Relaxed structures: Sc4IrNi2

One point defect at a time was put into Sc4IrNi2: Sc vacancy (7-fold site); H interstitial. The perfect cell has 28 atoms. Its lattice was held, and the atoms relaxed.

Sc4IrNi2 (R-3m), relaxed in r2SCAN+SOC:
{"group": "R-3m", "cell": {"a": 4.455, "c": 21.763}, "sites": [["Ir", "3a", 0, 0, 0], ["Ni", "6c", 0, 0, 0.2537], ["Sc", "6c", 0, 0, 0.1262], ["Sc", "6c", 0, 0, 0.3783]]}

A neutral Sc vacancy (7-fold site) in Sc4IrNi2 (R-3m), 28-atom cell, relaxed in r2SCAN:
{"group": "R3m", "cell": {"a": 8.911, "c": 21.764}, "sites": [["Ir", "3a", 0, 0, 0.4981], ["Ir", "9b", 0.1695, 0.3389, 0.8327], ["Ni", "3a", 0, 0, 0.2453], ["Ni", "3a", 0, 0, 0.7558], ["Ni", "9b", 0.0104, 0.5052, 0.2476], ["Ni", "9b", 0.168, 0.336, 0.0861], ["Sc", "3a", 0, 0, 0.12], ["Sc", "3a", 0, 0, 0.3672], ["Sc", "3a", 0, 0, 0.6246], ["Sc", "9b", 0.0057, 0.5028, 0.88], ["Sc", "9b", 0.009, 0.5045, 0.3761], ["Sc", "9b", 0.0477, 0.5238, 0.6211], ["Sc", "9b", 0.168, 0.3359, 0.4598]]}

A neutral Sc vacancy (7-fold site) in Sc4IrNi2 (R-3m), 28-atom cell, relaxed in PBEsol:
{"group": "R3m", "cell": {"a": 8.851, "c": 21.541}, "sites": [["Ir", "3a", 0, 0, 0.4981], ["Ir", "9b", 0.1691, 0.3382, 0.8328], ["Ni", "3a", 0, 0, 0.2445], ["Ni", "3a", 0, 0, 0.757], ["Ni", "9b", 0.0101, 0.5051, 0.2471], ["Ni", "9b", 0.1681, 0.3362, 0.0864], ["Sc", "3a", 0, 0, 0.1196], ["Sc", "3a", 0, 0, 0.3666], ["Sc", "3a", 0, 0, 0.6247], ["Sc", "9b", 0.0058, 0.5029, 0.8805], ["Sc", "9b", 0.01, 0.505, 0.3761], ["Sc", "9b", 0.0489, 0.5245, 0.6214], ["Sc", "9b", 0.1675, 0.3351, 0.4593]]}

A neutral Sc vacancy (7-fold site) in Sc4IrNi2 (R-3m), 28-atom cell, relaxed in r2SCAN+SOC:
{"group": "R3m", "cell": {"a": 8.911, "c": 21.763}, "sites": [["Ir", "3a", 0, 0, 0.4981], ["Ir", "9b", 0.1694, 0.3387, 0.8327], ["Ni", "3a", 0, 0, 0.2452], ["Ni", "3a", 0, 0, 0.7561], ["Ni", "9b", 0.0102, 0.5051, 0.2475], ["Ni", "9b", 0.1679, 0.3358, 0.0862], ["Sc", "3a", 0, 0, 0.12], ["Sc", "3a", 0, 0, 0.3672], ["Sc", "3a", 0, 0, 0.6245], ["Sc", "9b", 0.0057, 0.5028, 0.88], ["Sc", "9b", 0.009, 0.5045, 0.3761], ["Sc", "9b", 0.0475, 0.5238, 0.6211], ["Sc", "9b", 0.1679, 0.3358, 0.4597]]}

A neutral H interstitial in Sc4IrNi2 (R-3m), 28-atom cell, relaxed in r2SCAN:
29
Lattice="0 -5.145 -7.2548 -4.4557 2.5725 -7.2548 4.4557 2.5725 -7.2548" pbc="T T T"
Sc 0.002 0.021 -19.03
Ni 0.002 0.034 -16.257
Sc -2.219 -1.255 -15.5
Sc 2.223 -1.255 -15.5
Sc 0.002 2.599 -15.472
Ir 0.002 -2.54 -14.518
Sc 0.002 0.019 -13.544
Ni -2.225 -1.256 -12.789
Ni 2.228 -1.256 -12.789
Ni 0.002 2.606 -12.791
Sc 0.002 -2.58 -11.776
Sc -2.219 1.331 -11.781
Sc 2.223 1.331 -11.781
H 0.002 -1.304 -10.008
Sc -2.262 -1.232 -10.02
Sc 2.265 -1.232 -10.02
Sc 0.002 2.613 -10.011
Ni 0.002 -2.521 -8.98
Ni -2.227 1.317 -9.002
Ni 2.23 1.317 -9.002
Sc 0.002 0.052 -8.22
Ir 0.002 -5.093 -7.281
Ir -2.224 -1.257 -7.265
Ir 2.227 -1.257 -7.265
Sc 0.002 -2.537 -6.263
Sc -2.232 1.324 -6.29
Sc 2.235 1.324 -6.29
Ni 0.002 0.041 -5.53
Sc 0.002 -0.034 -2.767

A neutral H interstitial in Sc4IrNi2 (R-3m), 28-atom cell, relaxed in PBEsol:
29
Lattice="0 -5.1099 -7.1804 -4.4253 2.5549 -7.1804 4.4253 2.5549 -7.1804" pbc="T T T"
Sc 0.002 0.019 -18.829
Ni 0.002 0.031 -16.082
Sc -2.206 -1.247 -15.349
Sc 2.209 -1.247 -15.349
Sc 0.002 2.578 -15.322
Ir 0.002 -2.522 -14.369
Sc 0.002 0.016 -13.393
Ni -2.212 -1.251 -12.668
Ni 2.216 -1.251 -12.668
Ni 0.002 2.585 -12.664
Sc -2.204 1.319 -11.653
Sc 2.207 1.319 -11.653
Sc 0.002 -2.565 -11.648
H 0.002 -1.257 -9.932
Sc -2.239 -1.227 -9.921
Sc 2.242 -1.227 -9.921
Sc 0.002 2.591 -9.911
Ni 0.002 -2.492 -8.884
Ni -2.215 1.309 -8.9
Ni 2.218 1.309 -8.9
Sc 0.002 0.053 -8.143
Ir 0.002 -5.061 -7.204
Ir -2.209 -1.251 -7.189
Ir 2.212 -1.251 -7.189
Sc 0.002 -2.523 -6.193
Sc -2.217 1.312 -6.217
Sc 2.22 1.312 -6.217
Ni 0.002 0.037 -5.479
Sc 0.002 -0.029 -2.74

A neutral H interstitial in Sc4IrNi2 (R-3m), 28-atom cell, relaxed in r2SCAN+SOC:
29
Lattice="0 -5.1447 -7.2544 -4.4554 2.5723 -7.2544 4.4554 2.5723 -7.2544" pbc="T T T"
Sc 0.002 0.021 -19.029
Ni 0.002 0.034 -16.254
Sc -2.219 -1.255 -15.501
Sc 2.222 -1.255 -15.501
Sc 0.002 2.6 -15.471
Ir 0.002 -2.54 -14.517
Sc 0.002 0.02 -13.543
Ni -2.225 -1.256 -12.79
Ni 2.228 -1.256 -12.79
Ni 0.002 2.607 -12.791
Sc 0.002 -2.578 -11.777
Sc -2.218 1.331 -11.781
Sc 2.222 1.331 -11.781
H 0.002 -1.31 -10.005
Sc -2.262 -1.231 -10.018
Sc 2.265 -1.231 -10.018
Sc 0.002 2.612 -10.01
Ni 0.002 -2.523 -8.976
Ni -2.227 1.317 -9
Ni 2.23 1.317 -9
Sc 0.002 0.052 -8.219
Ir 0.002 -5.091 -7.281
Ir -2.224 -1.257 -7.265
Ir 2.227 -1.257 -7.265
Sc 0.002 -2.537 -6.262
Sc -2.232 1.324 -6.29
Sc 2.235 1.324 -6.29
Ni 0.002 0.041 -5.532
Sc 0.002 -0.034 -2.768
